Relaxed structures: Sn3S5Se

In Sn3S5Se, one Se atom in 4 was replaced by P, Br or I. All runs used one cell of 36 atoms, in which the atoms and the lattice relaxed.

P substituting for Se in Sn3S5Se (P3m1), 1 in 4, spin-polarized, relaxed in PBE+D3(BJ) (VASP):
{"group": "P3m1", "cell": {"a": 7.352, "c": 17.727}, "sites": [["P", "1a", 0, 0, 0.419], ["S", "1a", 0, 0, 0.0819], ["S", "1a", 0, 0, 0.7537], ["S", "1c", "2/3", "1/3", 0.2481], ["S", "1c", "2/3", "1/3", 0.5871], ["S", "1c", "2/3", "1/3", 0.9154], ["S", "3d", 0.0003, 0.5002, 0.7533], ["S", "3d", 0.1662, 0.3325, 0.5869], ["S", "3d", 0.1669, 0.3339, 0.9157], ["S", "3d", 0.1689, 0.3378, 0.2422], ["S", "3d", 0.5004, 0.0009, 0.082], ["Se", "3d", 0.0027, 0.5013, 0.4222], ["Sn", "1b", "1/3", "2/3", 0.3268], ["Sn", "1b", "1/3", "2/3", 0.6699], ["Sn", "1b", "1/3", "2/3", 0.9994], ["Sn", "3d", 0.3252, 0.1626, 0.3281], ["Sn", "3d", 0.3332, 0.1666, 0.6705], ["Sn", "3d", 0.3335, 0.1667, 0.9987]]}

Br substituting for Se in Sn3S5Se (P3m1), 1 in 4, relaxed in PBE+D3(BJ) (VASP):
{"group": "P3m1", "cell": {"a": 7.405, "c": 17.674}, "sites": [["Br", "1a", 0, 0, 0.4264], ["S", "1a", 0, 0, 0.0813], ["S", "1a", 0, 0, 0.7551], ["S", "1c", "2/3", "1/3", 0.2369], ["S", "1c", "2/3", "1/3", 0.5889], ["S", "1c", "2/3", "1/3", 0.9154], ["S", "3d", 0.001, 0.5005, 0.0813], ["S", "3d", 0.1647, 0.3294, 0.2445], ["S", "3d", 0.1664, 0.3328, 0.9151], ["S", "3d", 0.1672, 0.3343, 0.5891], ["S", "3d", 0.5003, 0.0006, 0.7554], ["Se", "3d", 0.5008, 0.0015, 0.4199], ["Sn", "1b", "1/3", "2/3", 0.3285], ["Sn", "1b", "1/3", "2/3", 0.673], ["Sn", "1b", "1/3", "2/3", 0.9976], ["Sn", "3d", 0.3331, 0.1666, 0.9982], ["Sn", "3d", 0.3335, 0.1667, 0.6724], ["Sn", "3d", 0.3455, 0.1728, 0.3232]]}

I substituting for Se in Sn3S5Se (P3m1), 1 in 4, relaxed in PBE+D3(BJ) (VASP):
{"group": "P3m1", "cell": {"a": 7.418, "c": 17.83}, "sites": [["I", "1a", 0, 0, 0.4351], ["S", "1a", 0, 0, 0.0803], ["S", "1a", 0, 0, 0.7565], ["S", "1c", "2/3", "1/3", 0.2343], ["S", "1c", "2/3", "1/3", 0.5918], ["S", "1c", "2/3", "1/3", 0.9161], ["S", "3d", 0.0014, 0.5007, 0.0802], ["S", "3d", 0.1653, 0.3306, 0.2414], ["S", "3d", 0.1665, 0.333, 0.9156], ["S", "3d", 0.1685, 0.337, 0.5931], ["S", "3d", 0.5009, 0.0019, 0.7576], ["Se", "3d", 0.5016, 0.0033, 0.4151], ["Sn", "1b", "1/3", "2/3", 0.3254], ["Sn", "1b", "1/3", "2/3", 0.6774], ["Sn", "1b", "1/3", "2/3", 0.9973], ["Sn", "3d", 0.3332, 0.1666, 0.998], ["Sn", "3d", 0.3338, 0.1669, 0.6748], ["Sn", "3d", 0.3449, 0.1724, 0.3194]]}
